Relaxed structures: AlN

A uniaxial stress strained AlN along [11-20]. Positive strain is tensile. The atoms and the rest of the lattice relaxed, so that the only stress is the imposed one.

AlN (P63mc), relaxed in PBE+D3 (CP2K):
{"group": "P6_3mc", "cell": {"a": 3.111, "c": 4.991}, "sites": [["Al", "2b", "1/3", "2/3", 0.9993], ["N", "2b", "1/3", "2/3", 0.3807]]}

AlN (P63mc), -0.75% uniaxial strain along [11-20], relaxed in PBEsol (Quantum ESPRESSO):
{"group": "Cmc2_1", "cell": {"a": 3.091, "b": 5.407, "c": 4.996}, "sites": [["Al", "4a", 0, 0.3336, 0.5005], ["N", "4a", 0, 0.3343, 0.1195]]}

AlN (P63mc), -0.75% uniaxial strain along [11-20], relaxed in TPSS (VASP):
{"group": "Cmc2_1", "cell": {"a": 3.096, "b": 5.415, "c": 5.007}, "sites": [["Al", "4a", 0, 0.3336, 0.5004], ["N", "4a", 0, 0.3343, 0.1196]]}

AlN (P63mc), -0.75% uniaxial strain along [11-20], relaxed in PBE+D3 (CP2K):
{"group": "Cmc2_1", "cell": {"a": 3.088, "b": 5.401, "c": 4.998}, "sites": [["Al", "4a", 0, 0.3336, 0.5003], ["N", "4a", 0, 0.3343, 0.1197]]}

AlN (P63mc), +0.75% uniaxial strain along [11-20], relaxed in PBEsol (Quantum ESPRESSO):
{"group": "Cmc2_1", "cell": {"a": 3.138, "b": 5.383, "c": 4.981}, "sites": [["Al", "4a", 0, 0.333, 0.0013], ["N", "4a", 0, 0.3324, 0.6187]]}

AlN (P63mc), +0.75% uniaxial strain along [11-20], relaxed in TPSS (VASP):
{"group": "Cmc2_1", "cell": {"a": 3.143, "b": 5.391, "c": 4.992}, "sites": [["Al", "4a", 0, 0.333, 0.0012], ["N", "4a", 0, 0.3324, 0.6188]]}

AlN (P63mc), +0.75% uniaxial strain along [11-20], relaxed in PBE+D3 (CP2K):
{"group": "Cmc2_1", "cell": {"a": 3.135, "b": 5.378, "c": 4.984}, "sites": [["Al", "4a", 0, 0.3331, 0.001], ["N", "4a", 0, 0.3324, 0.619]]}

AlN (P63mc), +1.5% uniaxial strain along [11-20], relaxed in PBEsol (Quantum ESPRESSO):
{"group": "Cmc2_1", "cell": {"a": 3.162, "b": 5.37, "c": 4.973}, "sites": [["Al", "4a", 0, 0.3328, 0.0017], ["N", "4a", 0, 0.3314, 0.6183]]}

AlN (P63mc), +1.5% uniaxial strain along [11-20], relaxed in TPSS (VASP):
{"group": "Cmc2_1", "cell": {"a": 3.166, "b": 5.378, "c": 4.984}, "sites": [["Al", "4a", 0, 0.3327, 0.0016], ["N", "4a", 0, 0.3315, 0.6184]]}

AlN (P63mc), +1.5% uniaxial strain along [11-20], relaxed in PBE+D3 (CP2K):
{"group": "Cmc2_1", "cell": {"a": 3.158, "b": 5.366, "c": 4.976}, "sites": [["Al", "4a", 0, 0.3328, 0.0014], ["N", "4a", 0, 0.3315, 0.6186]]}

AlN (P63mc), +1.5% uniaxial strain along [11-20], other dimensions held, relaxed in PBEsol (Quantum ESPRESSO):
{"group": "Cmc2_1", "cell": {"a": 3.162, "b": 5.395, "c": 4.989}, "sites": [["Al", "4a", 0, 0.3329, 0.0015], ["N", "4a", 0, 0.3319, 0.6185]]}

AlN (P63mc), +1.5% uniaxial strain along [11-20], other dimensions held, relaxed in TPSS (VASP):
{"group": "Cmc2_1", "cell": {"a": 3.166, "b": 5.403, "c": 4.999}, "sites": [["Al", "4a", 0, 0.3329, 0.0014], ["N", "4a", 0, 0.3319, 0.6186]]}

AlN (P63mc), +1.5% uniaxial strain along [11-20], other dimensions held, relaxed in PBE+D3 (CP2K):
{"group": "Cmc2_1", "cell": {"a": 3.158, "b": 5.389, "c": 4.991}, "sites": [["Al", "4a", 0, 0.333, 0.0013], ["N", "4a", 0, 0.3319, 0.6187]]}
